Relaxed structures: Nb5Bi

Films of Nb5Bi with (100) faces were cut to different thicknesses. Each has the bulk's composition, and bare surfaces. Indices refer to the conventional cell of the ordered crystal (Cmmm). On the cubic axes of the simpler crystal in which Nb and Bi aren't told apart, (100) is of the type {110}. The in-plane lattice was held at the bulk's, and all atoms relaxed.

The (100) surface of Nb5Bi (Cmmm), 4.6 Å film, relaxed in r2SCAN:
12
Lattice="3.5422 0 0 0 13.867 0 0 0 15.306" pbc="T T F"
Bi 1.769 0 6.007
Nb 3.54 2.534 6.642
Nb 3.54 11.333 6.642
Nb 1.769 4.869 6.726
Nb 1.769 8.998 6.726
Nb 3.541 6.933 6.775
Nb 3.54 0 8.531
Nb 1.769 2.065 8.58
Nb 1.769 11.802 8.58
Nb 3.54 4.4 8.664
Nb 3.54 9.467 8.664
Bi 1.77 6.933 9.299

The (100) surface of Nb5Bi (Cmmm), 4.6 Å film, relaxed in PBEsol:
12
Lattice="3.4867 0 0 0 13.7996 0 0 0 15.306" pbc="T T F"
Bi 1.741 0 5.976
Nb 3.485 2.518 6.634
Nb 3.485 11.281 6.634
Nb 1.742 4.817 6.721
Nb 1.742 8.983 6.721
Nb 3.485 6.9 6.823
Nb 3.484 0 8.483
Nb 1.741 2.083 8.585
Nb 1.741 11.717 8.585
Nb 3.485 4.381 8.672
Nb 3.485 9.418 8.672
Bi 1.742 6.9 9.33

The (100) surface of Nb5Bi (Cmmm), 6.9 Å film, relaxed in r2SCAN:
18
Lattice="3.5422 0 0 0 13.867 0 0 0 17.6119" pbc="T T F"
Bi 1.769 0 6.363
Nb 3.54 6.933 6.432
Nb 3.54 2.575 6.648
Nb 1.769 4.748 6.558
Nb 1.769 9.119 6.558
Nb 3.54 11.292 6.648
Nb 3.54 0 8.806
Nb 1.769 2.305 8.806
Nb 3.54 4.595 8.806
Bi 1.769 6.933 8.806
Nb 3.54 9.272 8.806
Nb 1.769 11.562 8.806
Nb 3.54 2.575 10.964
Nb 3.54 11.292 10.964
Nb 1.769 4.748 11.054
Nb 1.769 9.119 11.054
Bi 1.769 0 11.249
Nb 3.54 6.933 11.18

The (100) surface of Nb5Bi (Cmmm), 6.9 Å film, relaxed in PBEsol:
18
Lattice="3.4867 0 0 0 13.7996 0 0 0 17.6119" pbc="T T F"
Bi 1.741 0 6.365
Nb 3.484 6.9 6.45
Nb 1.741 4.717 6.57
Nb 1.741 9.083 6.57
Nb 3.484 2.558 6.656
Nb 3.484 11.241 6.656
Nb 3.484 0 8.806
Nb 1.741 2.298 8.806
Nb 3.484 4.562 8.806
Bi 1.741 6.9 8.806
Nb 3.484 9.237 8.806
Nb 1.741 11.502 8.806
Nb 3.484 2.558 10.956
Nb 1.741 4.717 11.042
Nb 1.741 9.083 11.042
Nb 3.484 11.241 10.956
Bi 1.741 0 11.247
Nb 3.484 6.9 11.162

The (100) surface of Nb5Bi (Cmmm), 9.2 Å film, relaxed in r2SCAN:
24
Lattice="3.5422 0 0 0 13.867 0 0 0 19.9179" pbc="T T F"
Bi 1.768 0 6.189
Nb 3.539 6.933 6.535
Nb 3.539 2.602 6.637
Nb 1.768 4.782 6.647
Nb 1.768 9.085 6.647
Nb 3.539 11.265 6.637
Nb 3.539 0 8.632
Nb 1.768 2.277 8.731
Nb 1.768 11.59 8.731
Nb 3.539 4.563 8.847
Nb 3.539 9.304 8.847
Bi 1.768 6.933 8.943
Bi 1.768 0 10.975
Nb 3.539 2.371 11.071
Nb 3.539 11.496 11.071
Nb 1.768 4.657 11.187
Nb 1.768 9.21 11.187
Nb 3.539 6.933 11.285
Nb 1.768 2.151 13.271
Nb 3.539 4.331 13.281
Nb 3.539 9.536 13.281
Nb 1.768 11.716 13.271
Nb 3.539 0 13.383
Bi 1.768 6.933 13.729

The (100) surface of Nb5Bi (Cmmm), 9.2 Å film, relaxed in PBEsol:
24
Lattice="3.4867 0 0 0 13.7996 0 0 0 19.9179" pbc="T T F"
Bi 1.74 0 6.193
Nb 3.484 2.604 6.642
Nb 3.484 6.9 6.583
Nb 3.484 11.195 6.642
Nb 1.74 4.747 6.665
Nb 1.74 9.053 6.665
Nb 3.484 0 8.617
Nb 1.74 2.276 8.734
Nb 1.74 11.524 8.734
Nb 3.484 4.534 8.864
Nb 3.484 9.266 8.864
Bi 1.74 6.9 8.972
Bi 1.74 0 10.946
Nb 3.484 2.366 11.054
Nb 3.484 11.433 11.054
Nb 1.74 4.624 11.184
Nb 1.74 9.176 11.184
Nb 3.484 6.9 11.301
Nb 3.484 0 13.335
Nb 1.74 2.153 13.253
Nb 3.484 4.296 13.276
Nb 3.484 9.504 13.276
Nb 1.74 11.647 13.253
Bi 1.74 6.9 13.725
